Crystal record: ScFeRh (Imma)

The starting structure is that of DyFe2 (Fd-3m), with Dy replaced by Sc and half of the Fe replaced by Rh in one ordered arrangement.

PBE: plane-wave DFT (VASP), gave the structure
PET-OMat-S: machine-learned potential, relaxed for itself

Computing times, on virtual CPUs of a shared server
Method | k-points | One run
PBE (VASP) | 10×10×10 | 2.3 min on 8 CPUs
PET-OMat-S | n/a | under 1 s on 1 CPU
One run is the wall time to compute the 6-atom cell from scratch, at fixed geometry with those k-points, plus any analysis of its bands, orbitals and charges, which differs between methods.

The density of states is a broadened average over interpolated bands, and can be 20% or more from the value at the Fermi level itself. Bulk ScFeRh was computed with parallel spins. At its relaxed geometry under PBE, the lower of two antiparallel starts ends about 35 meV per magnetic atom higher, and no other order was tried. The k-mesh alone can make changes of about 3% in the density of states, so its trend here is hardly resolved.

Property | PBE | PET-OMat-S
Formation energy (eV/atom) | −0.534 | −0.523
Spin moment per atom (μB) | 0.69 | n/a
Volume per atom (Å³) | 15.47 | 15.50
Bulk modulus (GPa) | n/a | 109
Density of states at E_F (states/eV per atom) | 0.83 | n/a

It has no band gap in PBE, and the states at the Fermi level are mainly Fe d and Rh d.

At 0 K, PET-OMat-S finds no imaginary vibration in a supercell of 48 atoms.

The crystal is orthorhombic (Imma). Its primitive cell in POSCAR format:
ScFeRh
1.0
2.4114 -2.693 -3.5731
-2.4114 2.693 -3.5731
2.4114 2.693 3.5731
Sc Fe Rh
2 2 2
Direct
0.6194 0.8694 0.75
0.3806 0.1306 0.25
0 0.5 0.5
0.5 0.5 0
0 0.5 0
0 0 0.5